Relaxed structures: AgAl

In AgAl, every Ag atom was replaced by Ni or Cu. Each began in the structure of AgAl, and the atoms and the lattice relaxed within its symmetry.

AgAl (R-3m), relaxed in PBEsol (VASP):
{"group": "R-3m", "cell": {"a": 2.915, "c": 26.573}, "sites": [["Ag", "6c", 0, 0, 0.3774], ["Al", "6c", 0, 0, 0.1244]]}

AgAl (R-3m), relaxed in LDA (Quantum ESPRESSO):
{"group": "R-3m", "cell": {"a": 2.89, "c": 26.224}, "sites": [["Ag", "6c", 0, 0, 0.3775], ["Al", "6c", 0, 0, 0.1243]]}

NiAl (R-3m), relaxed in PBEsol (VASP):
{"group": "R-3m", "cell": {"a": 2.706, "c": 23.894}, "sites": [["Al", "6c", 0, 0, 0.1177], ["Ni", "6c", 0, 0, 0.3738]]}

NiAl (R-3m), relaxed in LDA (Quantum ESPRESSO):
{"group": "R-3m", "cell": {"a": 2.679, "c": 23.625}, "sites": [["Al", "6c", 0, 0, 0.1175], ["Ni", "6c", 0, 0, 0.3737]]}

CuAl (R-3m), relaxed in PBEsol (VASP):
{"group": "R-3m", "cell": {"a": 2.756, "c": 24.665}, "sites": [["Al", "6c", 0, 0, 0.1196], ["Cu", "6c", 0, 0, 0.373]]}

CuAl (R-3m), relaxed in LDA (Quantum ESPRESSO):
{"group": "R-3m", "cell": {"a": 2.725, "c": 24.298}, "sites": [["Al", "6c", 0, 0, 0.1193], ["Cu", "6c", 0, 0, 0.3727]]}

NiAl (R-3m), held on the lattice of AgAl, relaxed in PBEsol (VASP):
{"group": "R-3m", "cell": {"a": 2.915, "c": 26.572}, "sites": [["Al", "6c", 0, 0, 0.107], ["Ni", "6c", 0, 0, 0.3712]]}

NiAl (R-3m), held on the lattice of AgAl, relaxed in LDA (Quantum ESPRESSO):
{"group": "R-3m", "cell": {"a": 2.89, "c": 26.225}, "sites": [["Al", "6c", 0, 0, 0.1054], ["Ni", "6c", 0, 0, 0.3703]]}
